Computed properties of In5SbAs4 (I4/mmm)

In5SbAs4 was modelled from In5PAs4 (I4/mmm; itself made from InAs by substitution) by replacing P by Sb.

How was it computed?
Structure relaxed by r2SCAN in the program VASP. Also run on that structure: all-electron LDA (FLEUR). Relaxed separately: PBEsol (VASP) and the machine-learned potential PET-OMat-S.

Computing times, on virtual CPUs of a shared Intel Xeon server
Method | k-points | One run
r2SCAN (VASP) | 7×7×7 | not given
PBEsol (VASP) | 7×7×7 | not given
LDA (FLEUR) | 7×7×7 | 4.8 min on 6 CPUs
LAK (VASP) | 7×7×7 | not given
r2SCAN-L (VASP) | 7×7×7 | not given
HSE06 (VASP) | 8×8×8 | not given
PET-OMat-S | n/a | under 1 s on 1 CPU
One run is the wall time to compute the 10-atom cell from scratch, at fixed geometry with those k-points, plus any analysis of its bands, orbitals and charges, which differs between methods. HSE06 (VASP) takes its exact exchange from every second k-point along each axis.

The density of states is a broadened average over interpolated bands, and can be 20% or more from the value at the Fermi level itself.

Where are the atoms?
data_In5SbAs4
_symmetry_space_group_name_H-M 'I4/mmm'
_symmetry_Int_Tables_number 139
_cell_length_a 4.083
_cell_length_b 4.083
_cell_length_c 28.885
_cell_angle_alpha 90
_cell_angle_beta 90
_cell_angle_gamma 90
loop_
_atom_site_label
_atom_site_fract_x
_atom_site_fract_y
_atom_site_fract_z
Sb1 0 0 0
As1 0 0 0.3979
As2 0 0 0.2019
In1 0 0 0.1051
In2 0 0 0.3001
In3 0 0 0.5

What does the calculation predict?
Property | r2SCAN | PBEsol | PET-OMat-S | LDA
Formation energy (eV/atom) | −0.114 | −0.028 | −0.003 | n/a
Volume per atom (Å³) | 24.07 | 23.60 | 24.87 | n/a
Density of states at E_F (states/eV per atom) | 0.51 | 0.55 | n/a | 0.58

It has no band gap in r2SCAN. It has none in HSE06 either. The tight-binding model GFN1-xTB has no result, as it failed a test of convergence.

What is known of its stability?
At 0 K, PET-OMat-S finds it unstable, with imaginary vibration at the zone centre (down to 36i cm⁻¹).